Relaxed structures: GaY2As3

In GaY2As3 at 6 GPa, every Y atom was replaced by Sc or In. Each began in the structure of GaY2As3, and the atoms and the lattice relaxed at 6 GPa within its symmetry.

GaSc2As3 (Cmcm), at 6 GPa, relaxed in PBE (GPAW):
{"group": "Cmcm", "cell": {"a": 4.193, "b": 24.171, "c": 5.392}, "sites": [["As", "4c", 0, 0.1162, 0.25], ["As", "4c", 0, 0.2127, 0.75], ["As", "4c", 0, 0.4448, 0.25], ["Ga", "4c", 0, 0.1104, 0.75], ["Sc", "4c", 0, 0.2234, 0.25], ["Sc", "4c", 0, 0.4457, 0.75]]}

GaIn2As3 (Cmcm), at 6 GPa, relaxed in PBE (GPAW):
{"group": "Cmcm", "cell": {"a": 5.491, "b": 16.496, "c": 5.485}, "sites": [["As", "4c", 0, 0.0776, 0.75], ["As", "4c", 0, 0.239, 0.25], ["As", "4c", 0, 0.4166, 0.75], ["Ga", "4c", 0, 0.0802, 0.25], ["In", "4c", 0, 0.2478, 0.75], ["In", "4c", 0, 0.4125, 0.25]]}
